Relaxed structures: PdGa

In PdGa, every Ga atom was replaced by Al, Cu or Cd. Each began in the structure of PdGa, and the atoms and the lattice relaxed within its symmetry.

PdGa (Pm-3m), relaxed in MS1 (VASP):
{"group": "Pm-3m", "cell": {"a": 3.065}, "sites": [["Ga", "1b", 0.5, 0.5, 0.5], ["Pd", "1a", 0, 0, 0]]}

PdGa (Pm-3m), relaxed in MS2 (GPAW):
{"group": "Pm-3m", "cell": {"a": 3.063}, "sites": [["Ga", "1b", 0.5, 0.5, 0.5], ["Pd", "1a", 0, 0, 0]]}

PdCu (Pm-3m), relaxed in LDA (VASP):
{"group": "Pm-3m", "cell": {"a": 2.934}, "sites": [["Cu", "1b", 0.5, 0.5, 0.5], ["Pd", "1a", 0, 0, 0]]}

PdCu (Pm-3m), relaxed in MS1 (VASP):
{"group": "Pm-3m", "cell": {"a": 2.962}, "sites": [["Cu", "1b", 0.5, 0.5, 0.5], ["Pd", "1a", 0, 0, 0]]}

PdCu (Pm-3m), relaxed in MS2 (GPAW):
{"group": "Pm-3m", "cell": {"a": 2.965}, "sites": [["Cu", "1b", 0.5, 0.5, 0.5], ["Pd", "1a", 0, 0, 0]]}

PdCd (Pm-3m), unstable to distortion according to a learned potential, relaxed in LDA (VASP):
{"group": "Pm-3m", "cell": {"a": 3.185}, "sites": [["Cd", "1b", 0.5, 0.5, 0.5], ["Pd", "1a", 0, 0, 0]]}

PdCd (Pm-3m), unstable to distortion according to a learned potential, relaxed in MS1 (VASP):
{"group": "Pm-3m", "cell": {"a": 3.233}, "sites": [["Cd", "1b", 0.5, 0.5, 0.5], ["Pd", "1a", 0, 0, 0]]}

PdCd (Pm-3m), unstable to distortion according to a learned potential, relaxed in MS2 (GPAW):
{"group": "Pm-3m", "cell": {"a": 3.212}, "sites": [["Cd", "1b", 0.5, 0.5, 0.5], ["Pd", "1a", 0, 0, 0]]}

PdAl (Pm-3m), held on the lattice of PdGa, relaxed in r2SCAN (our DFT code):
{"group": "Pm-3m", "cell": {"a": 3.078}, "sites": [["Al", "1b", 0.5, 0.5, 0.5], ["Pd", "1a", 0, 0, 0]]}

PdAl (Pm-3m), held on the lattice of PdGa, relaxed in PBEsol (Quantum ESPRESSO):
{"group": "Pm-3m", "cell": {"a": 3.063}, "sites": [["Al", "1b", 0.5, 0.5, 0.5], ["Pd", "1a", 0, 0, 0]]}

PdAl (Pm-3m), held on the lattice of PdGa, relaxed in LDA (VASP):
{"group": "Pm-3m", "cell": {"a": 3.038}, "sites": [["Al", "1b", 0.5, 0.5, 0.5], ["Pd", "1a", 0, 0, 0]]}

PdAl (Pm-3m), held on the lattice of PdGa, relaxed in MS1 (VASP):
{"group": "Pm-3m", "cell": {"a": 3.065}, "sites": [["Al", "1b", 0.5, 0.5, 0.5], ["Pd", "1a", 0, 0, 0]]}

PdAl (Pm-3m), held on the lattice of PdGa, relaxed in MS2 (GPAW):
{"group": "Pm-3m", "cell": {"a": 3.063}, "sites": [["Al", "1b", 0.5, 0.5, 0.5], ["Pd", "1a", 0, 0, 0]]}

PdAl (Pm-3m), held on the lattice of PdGa, relaxed in HSE06 (our DFT code):
{"group": "Pm-3m", "cell": {"a": 3.086}, "sites": [["Al", "1b", 0.5, 0.5, 0.5], ["Pd", "1a", 0, 0, 0]]}
